Pt4Ge3 (C2/m)

Pt4Ge3 was built from Sn4Ge3 (C2/m; itself made from Ni3Sn4 by substitution) by replacing Sn by Pt.

We optimised the atoms and lattice with plane-wave PBE in GPAW, keeping the symmetry.

Computing times, on virtual CPUs of a shared server
Method | k-points | One run
PBE (GPAW) | 9×9×6 | 3.7 min on 8 CPUs
LAK (VASP) | 9×9×6 | not given
One run is the wall time to compute the 7-atom cell from scratch, at fixed geometry with those k-points, plus any analysis of its bands, orbitals and charges, which differs between methods.

The cell's proportions changed by 55% as it relaxed. A machine-learned potential finds that this structure, once disturbed, distorts and gains at least 26 meV per atom. The density of states is a broadened average over interpolated bands, and can be 20% or more from the value at the Fermi level itself.

data_Pt4Ge3
_symmetry_space_group_name_H-M 'C2/m'
_symmetry_Int_Tables_number 12
_cell_length_a 11.488
_cell_length_b 3.776
_cell_length_c 5.753
_cell_angle_alpha 90
_cell_angle_beta 98.99
_cell_angle_gamma 90
loop_
_atom_site_label
_atom_site_fract_x
_atom_site_fract_y
_atom_site_fract_z
Ge1 0 0 0
Ge2 0.2731 0 0.1857
Pt1 0.4934 0 0.265
Pt2 0.1549 0 0.509

Method | Formation energy (eV/atom) | Volume per atom (Å³) | Density of states at E_F (states/eV per atom)
PBE | −0.232 | 17.61 | 0.39

It has no band gap in PBE. Local-orbital PBE in the program SIESTA has no result, as its relaxation didn't settle in 14 steps. The machine-learned potential PET-MAD-S 1.6 has no result, as it relaxes the parent to another structure.